Computed properties of LaRuC2 (P41)

LaRuC2 was modelled from LaRuC2 (Cmcm; itself a constructed crystal) by relaxing it anew from a structure of space group P41.

We optimised the atoms and lattice with plane-wave r2SCAN in VASP, keeping the symmetry. For comparison we relaxed it with PBEsol (VASP) and the machine-learned potential PET-OMAD-S.

Computing times, on virtual CPUs of a shared Intel Xeon server
Method | k-points | One run
r2SCAN (VASP) | 8×8×2 | 3.9 min on 16 CPUs
PBEsol (VASP) | 8×8×2 | 3.4 min on 8 CPUs
MS1 (VASP) | 8×8×2 | 5.5 min on 6 CPUs
PET-OMAD-S | n/a | under 1 s on 1 CPU
One run is the wall time to compute the 16-atom cell from scratch, at fixed geometry with those k-points, plus any analysis of its bands, orbitals and charges, which differs between methods.

The formation energy's elemental references include diamond-cubic C. The density of states is a broadened average over interpolated bands, and can be 20% or more from the value at the Fermi level itself.

The crystal is tetragonal, P41 (No. 76), with a = 3.972 Å, c = 15.227 Å. Its sites are C 4a (0.352, 0.143, 0.3923), 4a (0.340, 0.343, 0.4676); Ru 4a (0.352, 0.352, 0.6004); La 4a (0.849, 0.149, 0.2499).

Formation energy (eV/atom): r2SCAN gives −0.313, PBEsol gives −0.179, PET-OMAD-S gives −0.136
Volume per atom (Å³): r2SCAN gives 15.02, PBEsol gives 14.60, PET-OMAD-S gives 14.76
Bulk modulus (GPa): PET-OMAD-S gives 162
Density of states within 0.4 eV of E_F (states/eV per atom): r2SCAN gives 0.50, PBEsol gives 0.53

It has no band gap in r2SCAN, and the states at the Fermi level are mainly Ru d.

At 0 K, PET-OMAD-S finds no imaginary vibration in a supercell of 64 atoms. In r2SCAN another structure, of space group Cmcm, lies 22 meV/atom lower.